Relaxed structures: MnCo3Ga2

Films of MnCo3Ga2 with (010) faces were cut to different thicknesses. Each has the bulk's composition, and bare surfaces. Indices refer to the conventional cell of the ordered crystal (Cmmm). On the cubic axes of the simpler crystal in which Mn and Ga aren't told apart, (010) is of the type {110}. The in-plane lattice was held at the bulk's, and all atoms relaxed.

MnCo3Ga2 (Cmmm), spin-polarized, relaxed in PBEsol:
{"group": "Cmmm", "cell": {"a": 3.969, "b": 11.888, "c": 2.881}, "sites": [["Co", "2c", 0, 0.5, 0.5], ["Co", "4j", 0, 0.1669, 0.5], ["Ga", "4i", 0, 0.3378, 0], ["Mn", "2a", 0, 0, 0]]}

The (010) surface of MnCo3Ga2 (Cmmm), 5.9 Å film, spin-polarized, relaxed in PBEsol:
6
Lattice="2.8809 0 0 0 3.9694 0 0 0 16.9664" pbc="T T F"
Ga 0 0 6.469
Co 1.44 1.985 6.613
Co 1.44 0 8.483
Mn 0 1.985 8.483
Co 1.44 1.985 10.354
Ga 0 0 10.497

The (010) surface of MnCo3Ga2 (Cmmm), 5.9 Å film, spin-polarized, relaxed in r2SCAN (doubtful):
6
Lattice="2.9018 0 0 0 4.0156 0 0 0 16.9664" pbc="T T F"
Ga 0 0 6.523
Co 1.451 2.008 6.484
Co 1.451 0 8.483
Mn 0 2.008 8.483
Ga 0 0 10.443
Co 1.451 2.008 10.483

The (010) surface of MnCo3Ga2 (Cmmm), 11.9 Å film, spin-polarized, relaxed in PBEsol:
12
Lattice="2.8809 0 0 0 3.9694 0 0 0 22.9104" pbc="T T F"
Ga 0 0 6.451
Co 1.44 1.985 6.619
Co 1.44 0 8.48
Mn 0 1.985 8.482
Ga 0 0 10.398
Co 1.44 1.985 10.477
Co 1.44 0 12.433
Ga 0 1.985 12.512
Mn 0 0 14.428
Co 1.44 1.985 14.43
Co 1.44 0 16.291
Ga 0 1.985 16.46

The (010) surface of MnCo3Ga2 (Cmmm), 11.9 Å film, spin-polarized, relaxed in r2SCAN (doubtful):
12
Lattice="2.9018 0 0 0 4.0156 0 0 0 22.9104" pbc="T T F"
Co 1.451 2.008 6.437
Ga 0 0 6.481
Mn 0 2.008 8.433
Co 1.451 0 8.466
Ga 0 0 10.388
Co 1.451 2.008 10.496
Co 1.451 0 12.415
Ga 0 2.008 12.523
Co 1.451 2.008 14.445
Mn 0 0 14.478
Ga 0 2.008 16.429
Co 1.451 0 16.474

The (010) surface of MnCo3Ga2 (Cmmm), 17.8 Å film, spin-polarized, relaxed in PBEsol:
18
Lattice="2.8809 0 0 0 3.9694 0 0 0 28.8544" pbc="T T F"
Ga 0 0 6.45
Co 1.44 1.985 6.623
Co 1.44 0 8.481
Mn 0 1.985 8.482
Ga 0 0 10.399
Co 1.44 1.985 10.48
Co 1.44 0 12.445
Ga 0 1.985 12.501
Mn 0 0 14.427
Co 1.44 1.985 14.427
Co 1.44 0 16.41
Ga 0 1.985 16.354
Co 1.44 1.985 18.375
Ga 0 0 18.455
Co 1.44 0 20.373
Mn 0 1.985 20.373
Co 1.44 1.985 22.232
Ga 0 0 22.405

The (010) surface of MnCo3Ga2 (Cmmm), 17.8 Å film, spin-polarized, relaxed in r2SCAN (doubtful):
18
Lattice="2.9018 0 0 0 4.0156 0 0 0 28.8544" pbc="T T F"
Ga 0 0 6.445
Co 1.451 2.008 6.403
Co 1.451 0 8.429
Mn 0 2.008 8.395
Ga 0 0 10.35
Co 1.451 2.008 10.459
Co 1.451 0 12.38
Ga 0 2.008 12.484
Mn 0 0 14.427
Co 1.451 2.008 14.427
Ga 0 2.008 16.371
Co 1.451 0 16.474
Co 1.451 2.008 18.395
Ga 0 0 18.504
Co 1.451 0 20.425
Mn 0 2.008 20.459
Ga 0 0 22.409
Co 1.451 2.008 22.452
